Relaxed structures: Ga5AlP4Sb2

In Ga5AlP4Sb2, every P atom was replaced by N or As. Each began in the structure of Ga5AlP4Sb2, and the atoms and the lattice relaxed within its symmetry.

Ga5AlP4Sb2 (Pmm2), relaxed in SCAN+rVV10 (VASP):
{"group": "Pmm2", "cell": {"a": 3.993, "b": 12.024, "c": 5.661}, "sites": [["Al", "1b", 0, 0.5, 0.0168], ["Ga", "1c", 0.5, 0, 0.5168], ["Ga", "2g", 0, 0.1688, 0.9637], ["Ga", "2h", 0.5, 0.3481, 0.5166], ["P", "1a", 0, 0, 0.7452], ["P", "1d", 0.5, 0.5, 0.2538], ["P", "2g", 0, 0.342, 0.7547], ["Sb", "2h", 0.5, 0.1731, 0.2487]]}

Ga5AlP4Sb2 (Pmm2), relaxed in LDA (CP2K):
{"group": "Pmm2", "cell": {"a": 3.975, "b": 11.948, "c": 5.613}, "sites": [["Al", "1b", 0, 0.5, 0.0156], ["Ga", "1c", 0.5, 0, 0.5178], ["Ga", "2g", 0, 0.1699, 0.9651], ["Ga", "2h", 0.5, 0.3486, 0.5167], ["P", "1a", 0, 0, 0.7464], ["P", "1d", 0.5, 0.5, 0.2526], ["P", "2g", 0, 0.3423, 0.7528], ["Sb", "2h", 0.5, 0.1733, 0.2492]]}

Ga5AlN4Sb2 (Pmm2), unstable to distortion according to a learned potential, relaxed in PBEsol (our DFT code):
{"group": "Pmm2", "cell": {"a": 3.212, "b": 11.664, "c": 4.923}, "sites": [["Al", "1b", 0, 0.5, 0.0275], ["Ga", "1c", 0.5, 0, 0.5889], ["Ga", "2g", 0, 0.1961, 0.836], ["Ga", "2h", 0.5, 0.3792, 0.5346], ["N", "1a", 0, 0, 0.7927], ["N", "1d", 0.5, 0.5, 0.2519], ["N", "2g", 0, 0.3753, 0.7672], ["Sb", "2h", 0.5, 0.1828, 0.2817]]}

Ga5AlN4Sb2 (Pmm2), unstable to distortion according to a learned potential, relaxed in HSE06 (our DFT code):
{"group": "Pmm2", "cell": {"a": 3.217, "b": 11.656, "c": 4.945}, "sites": [["Al", "1b", 0, 0.5, 0.0263], ["Ga", "1c", 0.5, 0, 0.5883], ["Ga", "2g", 0, 0.197, 0.8407], ["Ga", "2h", 0.5, 0.3792, 0.5343], ["N", "1a", 0, 0, 0.7882], ["N", "1d", 0.5, 0.5, 0.2517], ["N", "2g", 0, 0.3752, 0.766], ["Sb", "2h", 0.5, 0.183, 0.2817]]}

Ga5AlN4Sb2 (Pmm2), unstable to distortion according to a learned potential, relaxed in LDA (CP2K):
{"group": "Pmm2", "cell": {"a": 3.197, "b": 11.53, "c": 4.915}, "sites": [["Al", "1b", 0, 0.5, 0.0283], ["Ga", "1c", 0.5, 0, 0.5794], ["Ga", "2g", 0, 0.1938, 0.8423], ["Ga", "2h", 0.5, 0.3789, 0.5357], ["N", "1a", 0, 0, 0.7866], ["N", "1d", 0.5, 0.5, 0.2516], ["N", "2g", 0, 0.3747, 0.7683], ["Sb", "2h", 0.5, 0.1837, 0.2808]]}

Ga5AlAs4Sb2 (Pmm2), relaxed in r2SCAN (our DFT code):
{"group": "Pmm2", "cell": {"a": 4.121, "b": 12.375, "c": 5.815}, "sites": [["Al", "1b", 0, 0.5, 0.0111], ["As", "1a", 0, 0, 0.7477], ["As", "1d", 0.5, 0.5, 0.2513], ["As", "2g", 0, 0.3397, 0.752], ["Ga", "1c", 0.5, 0, 0.5119], ["Ga", "2g", 0, 0.169, 0.9768], ["Ga", "2h", 0.5, 0.3438, 0.511], ["Sb", "2h", 0.5, 0.1712, 0.2492]]}

Ga5AlAs4Sb2 (Pmm2), relaxed in PBEsol (our DFT code):
{"group": "Pmm2", "cell": {"a": 4.113, "b": 12.357, "c": 5.801}, "sites": [["Al", "1b", 0, 0.5, 0.0111], ["As", "1a", 0, 0, 0.7477], ["As", "1d", 0.5, 0.5, 0.2516], ["As", "2g", 0, 0.3395, 0.7519], ["Ga", "1c", 0.5, 0, 0.5116], ["Ga", "2g", 0, 0.1689, 0.9765], ["Ga", "2h", 0.5, 0.3438, 0.5113], ["Sb", "2h", 0.5, 0.1714, 0.2494]]}

Ga5AlAs4Sb2 (Pmm2), relaxed in SCAN+rVV10 (VASP):
{"group": "Pmm2", "cell": {"a": 4.108, "b": 12.361, "c": 5.782}, "sites": [["Al", "1b", 0, 0.5, 0.0112], ["As", "1a", 0, 0, 0.7474], ["As", "1d", 0.5, 0.5, 0.2512], ["As", "2g", 0, 0.3396, 0.7525], ["Ga", "1c", 0.5, 0, 0.5111], ["Ga", "2g", 0, 0.1686, 0.9766], ["Ga", "2h", 0.5, 0.3436, 0.511], ["Sb", "2h", 0.5, 0.1712, 0.2494]]}

Ga5AlAs4Sb2 (Pmm2), relaxed in HSE06 (our DFT code):
{"group": "Pmm2", "cell": {"a": 4.128, "b": 12.395, "c": 5.826}, "sites": [["Al", "1b", 0, 0.5, 0.0106], ["As", "1a", 0, 0, 0.7478], ["As", "1d", 0.5, 0.5, 0.2507], ["As", "2g", 0, 0.3398, 0.752], ["Ga", "1c", 0.5, 0, 0.5118], ["Ga", "2g", 0, 0.1691, 0.9772], ["Ga", "2h", 0.5, 0.3438, 0.5109], ["Sb", "2h", 0.5, 0.1713, 0.2495]]}

Ga5AlAs4Sb2 (Pmm2), relaxed in LDA (CP2K):
{"group": "Pmm2", "cell": {"a": 4.084, "b": 12.264, "c": 5.755}, "sites": [["Al", "1b", 0, 0.5, 0.0107], ["As", "1a", 0, 0, 0.7479], ["As", "1d", 0.5, 0.5, 0.2509], ["As", "2g", 0, 0.3395, 0.7519], ["Ga", "1c", 0.5, 0, 0.5112], ["Ga", "2g", 0, 0.169, 0.9776], ["Ga", "2h", 0.5, 0.3434, 0.5107], ["Sb", "2h", 0.5, 0.1712, 0.2494]]}

Ga5AlAs4Sb2 (Pmm2), held on the lattice of Ga5AlP4Sb2, relaxed in r2SCAN (our DFT code):
{"group": "Pmm2", "cell": {"a": 4.014, "b": 12.065, "c": 5.675}, "sites": [["Al", "1b", 0, 0.5, 0.0121], ["As", "1a", 0, 0, 0.7475], ["As", "1d", 0.5, 0.5, 0.251], ["As", "2g", 0, 0.34, 0.7522], ["Ga", "1c", 0.5, 0, 0.5117], ["Ga", "2g", 0, 0.169, 0.9751], ["Ga", "2h", 0.5, 0.344, 0.512], ["Sb", "2h", 0.5, 0.1715, 0.2495]]}

Ga5AlAs4Sb2 (Pmm2), held on the lattice of Ga5AlP4Sb2, relaxed in PBEsol (our DFT code):
{"group": "Pmm2", "cell": {"a": 4.003, "b": 12.033, "c": 5.657}, "sites": [["Al", "1b", 0, 0.5, 0.0122], ["As", "1a", 0, 0, 0.7473], ["As", "1d", 0.5, 0.5, 0.2511], ["As", "2g", 0, 0.3398, 0.7522], ["Ga", "1c", 0.5, 0, 0.5113], ["Ga", "2g", 0, 0.1689, 0.9749], ["Ga", "2h", 0.5, 0.344, 0.5124], ["Sb", "2h", 0.5, 0.1717, 0.2496]]}

Ga5AlAs4Sb2 (Pmm2), held on the lattice of Ga5AlP4Sb2, relaxed in HSE06 (our DFT code):
{"group": "Pmm2", "cell": {"a": 4.019, "b": 12.081, "c": 5.683}, "sites": [["Al", "1b", 0, 0.5, 0.0117], ["As", "1a", 0, 0, 0.7476], ["As", "1d", 0.5, 0.5, 0.2502], ["As", "2g", 0, 0.3401, 0.7523], ["Ga", "1c", 0.5, 0, 0.5116], ["Ga", "2g", 0, 0.1691, 0.9755], ["Ga", "2h", 0.5, 0.3441, 0.5119], ["Sb", "2h", 0.5, 0.1716, 0.2498]]}

Ga5AlAs4Sb2 (Pmm2), held on the lattice of Ga5AlP4Sb2, relaxed in LDA (CP2K):
{"group": "Pmm2", "cell": {"a": 3.975, "b": 11.948, "c": 5.613}, "sites": [["Al", "1b", 0, 0.5, 0.0118], ["As", "1a", 0, 0, 0.7476], ["As", "1d", 0.5, 0.5, 0.2501], ["As", "2g", 0, 0.34, 0.7524], ["Ga", "1c", 0.5, 0, 0.5108], ["Ga", "2g", 0, 0.169, 0.976], ["Ga", "2h", 0.5, 0.3438, 0.5118], ["Sb", "2h", 0.5, 0.1716, 0.2497]]}
